CdY4Zn2Al (R-3m)

This crystal was built from MgY4Zn2Al (R-3m) by replacing Mg by Cd.

r2SCAN: meta-GGA DFT, gave the structure
HSE06: hybrid DFT, relaxed for itself
PBEsol: plane-wave DFT, relaxed for itself

Computing times, on virtual CPUs of a shared AMD EPYC server
Method | k-points | One run
r2SCAN | 8×8×8 | 70 s on 1 CPU
PBEsol | 8×8×8 | 45 s on 1 CPU
r2SCAN+D3(BJ) | 8×8×8 | 59 s on 1 CPU
HSE06 | 7×7×7 | 1.8 min on 8 CPUs
HISS | 7×7×7 | 1.8 min on 8 CPUs
One run is the wall time to compute the 8-atom cell from scratch, at fixed geometry with those k-points, plus any analysis of its bands, orbitals and charges, which differs between methods.

The resistivity is only the part that phonons cause in a perfect, ordered crystal, by the Boltzmann equation with harmonic phonons and no thermal expansion. In tests, half of 74 compounds measured 1.1 to 2 times r2SCAN's value, or 1.2 to 2.1 times PBEsol's, in part from their defects. A quarter measured more, carbides often several times as much, and a few about a third less than was computed. The mean over directions is the inverse of the mean conductivity, and is near a polycrystal's value. HSE06 tends to make a metal's bands too wide and its moments too large, so a GGA is often nearer to measurement. The density of states is a broadened average over interpolated bands, and can be 20% or more from the value at the Fermi level itself.

The crystal is trigonal, R-3m (No. 166, hexagonal axes), with a = 5.125 Å, c = 25.121 Å. Its sites are Cd 3a (0, 0, 0); Al 3b (0, 0, 1/2); Zn 6c (0, 0, 0.2510); Y 6c (0, 0, 0.1269), 6c (0, 0, 0.3770).

Formation energy (eV/atom): r2SCAN gives −0.414, HSE06 gives −0.428, PBEsol gives −0.373
Volume per atom (Å³): r2SCAN gives 23.81, HSE06 gives 24.07, PBEsol gives 22.98
Resistivity from phonons at 300 K (mean over directions), in μΩ cm: r2SCAN gives 47.8, PBEsol gives 64.0
Bulk modulus (GPa): PBEsol gives 66
Density of states at E_F (states/eV per atom): r2SCAN gives 0.74, HSE06 gives 0.58, PBEsol gives 0.91
Shear modulus (GPa): PBEsol gives 36

It has no band gap in r2SCAN, and the states at the Fermi level are mainly Y d. It has none in HSE06 or HISS either.

At 0 K, r2SCAN finds no imaginary vibration in a supercell of 64 atoms.